Relaxed structures: BiSb3Se2Te4

One point defect at a time was put into BiSb3Se2Te4: Bi-on-Sb antisite (site 2 of 3); Sb-on-Te antisite (site 2 of 4); Te vacancy (site 4 of 4). The perfect cell has 30 atoms. Its lattice was held, and the atoms relaxed.

A neutral Bi-on-Sb antisite (site 2 of 3) in BiSb3Se2Te4 (Cm), 30-atom cell, relaxed in PBE+D3(BJ) (VASP):
30
Lattice="-6.3234 -3.6508 0 -6.3234 3.6508 0 2.1078 -1.2169 -19.6086" pbc="T T T"
Te -4.215 -2.433 -18.315
Te -6.324 1.216 -18.315
Te -2.109 1.218 -18.318
Bi -6.323 -1.218 -16.5
Bi -2.106 -1.216 -16.5
Bi -4.213 2.433 -16.499
Se -8.431 0.007 -14.635
Se -4.222 -0.003 -14.635
Se 0.006 -0.003 -14.636
Sb -4.219 -2.432 -12.875
Sb -6.327 1.219 -12.875
Sb -2.111 1.219 -12.892
Te -6.337 -1.224 -11.152
Te -2.108 -1.201 -11.152
Te -4.204 2.427 -11.152
Te -4.274 -0.034 -8.438
Te 0.06 -0.035 -8.439
Te -8.43 0.067 -8.438
Sb -4.212 -2.436 -6.681
Sb -6.32 1.215 -6.681
Bi -2.104 1.215 -6.677
Se -6.306 -1.208 -4.892
Se -2.107 -1.236 -4.892
Se -4.231 2.443 -4.893
Sb -8.434 -0.007 -3.141
Sb -4.21 0.006 -3.141
Sb -0.009 0.005 -3.141
Te -4.216 -2.434 -1.412
Te -6.324 1.217 -1.412
Te -2.107 1.216 -1.401

A neutral Sb-on-Te antisite (site 2 of 4) in BiSb3Se2Te4 (Cm), 30-atom cell, relaxed in PBE+D3(BJ) (VASP):
30
Lattice="-6.3234 -3.6508 0 -6.3234 3.6508 0 2.1078 -1.2169 -19.6086" pbc="T T T"
Sb -6.312 1.211 -18.441
Te -4.208 -2.439 -18.325
Te -2.099 1.213 -18.325
Bi -2.043 -1.255 -16.574
Bi -6.314 -1.149 -16.572
Bi -4.27 2.392 -16.572
Se -8.396 0.017 -14.598
Se -4.242 0.015 -14.6
Se 0.003 -0.039 -14.598
Sb -8.431 -2.427 -12.867
Sb -4.222 -2.438 -12.867
Sb -6.323 1.217 -12.933
Te -10.533 -1.215 -11.132
Te -6.322 -1.223 -11.132
Te -2.119 -1.21 -11.133
Te -8.427 -0.002 -8.403
Te -4.214 -0.001 -8.406
Te 0.004 -0.003 -8.403
Sb -8.427 -2.432 -6.661
Sb -4.216 -2.438 -6.661
Sb -6.32 1.215 -6.663
Se -6.321 -1.215 -4.901
Se -2.118 -1.211 -4.885
Se -4.216 2.431 -4.901
Sb -8.442 0.006 -3.135
Sb -4.224 0.005 -3.137
Sb -0.01 0.007 -3.135
Te -4.213 -2.427 -1.392
Te -6.351 1.233 -1.385
Te -2.113 1.211 -1.392

A neutral Te vacancy (site 4 of 4) in BiSb3Se2Te4 (Cm), 30-atom cell, relaxed in PBE+D3(BJ) (VASP):
29
Lattice="-6.3234 -3.6508 0 -6.3234 3.6508 0 2.1078 -1.2169 -19.6086" pbc="T T T"
Te -8.416 -2.438 -18.305
Te -4.205 -2.445 -18.305
Te -6.3 1.203 -18.3
Bi -10.522 -1.222 -16.468
Bi -6.311 -1.229 -16.468
Bi -2.093 -1.226 -16.481
Se -6.308 -3.658 -14.613
Se -8.417 -0.01 -14.613
Se -4.199 -0.009 -14.593
Sb -4.204 -2.439 -12.824
Sb -6.316 1.213 -12.822
Sb -2.098 1.21 -12.824
Te -6.286 -1.206 -11.092
Te -2.118 -1.211 -11.089
Te -4.206 2.396 -11.092
Te -6.341 -3.615 -8.346
Te -8.472 -0.003 -8.346
Sb -4.21 -2.213 -6.764
Sb -2.296 1.101 -6.764
Sb -6.306 1.207 -6.661
Se -6.397 -1.257 -4.95
Se -1.977 -1.292 -5.014
Se -10.541 -1.133 -4.95
Sb -4.277 0.035 -3.268
Sb -6.302 -3.623 -3.178
Sb -8.445 -0.033 -3.178
Te -4.2 -2.405 -1.477
Te -6.308 1.208 -1.457
Te -2.125 1.189 -1.477
